Relaxed structures: HfZrN2

In HfZrN2, one N atom in 18 was replaced by F or P. All runs used one cell of 36 atoms, in which the atoms and the lattice relaxed.

F substituting for N in HfZrN2 (P-6m2), 1 in 18, relaxed in LDA (VASP):
{"group": "R3m", "cell": {"a": 9.384, "c": 16.207}, "sites": [["F", "3a", 0, 0, 0.6397], ["Hf", "9b", 0.2179, 0.4358, 0.3935], ["Hf", "9b", 0.2219, 0.1109, 0.3886], ["Hf", "9b", 0.2221, 0.4442, 0.7221], ["N", "3a", 0, 0, 0.1375], ["N", "3a", 0, 0, 0.3074], ["N", "3a", 0, 0, 0.4744], ["N", "3a", 0, 0, 0.7988], ["N", "3a", 0, 0, 0.9731], ["N", "18c", 0, 0.3325, 0.1376], ["N", "18c", 0.0001, 0.3309, 0.6403], ["Zr", "9b", 0.1037, 0.5519, 0.2181], ["Zr", "9b", 0.1106, 0.5553, 0.889], ["Zr", "9b", 0.1111, 0.2221, 0.8893]]}

P substituting for N in HfZrN2 (P-6m2), 1 in 18, relaxed in LDA (VASP):
{"group": "R3m", "cell": {"a": 9.459, "c": 16.298}, "sites": [["Hf", "9b", 0.2154, 0.4307, 0.3931], ["Hf", "9b", 0.2209, 0.1105, 0.3885], ["Hf", "9b", 0.2216, 0.1108, 0.0559], ["N", "3a", 0, 0, 0.1374], ["N", "3a", 0, 0, 0.3059], ["N", "3a", 0, 0, 0.4684], ["N", "3a", 0, 0, 0.8068], ["N", "3a", 0, 0, 0.9744], ["N", "18c", 0, 0.3365, 0.6403], ["N", "18c", 0.0052, 0.3383, 0.8042], ["P", "3a", 0, 0, 0.6398], ["Zr", "9b", 0.0988, 0.5494, 0.2181], ["Zr", "9b", 0.1106, 0.2213, 0.8892], ["Zr", "9b", 0.1108, 0.2216, 0.2219]]}
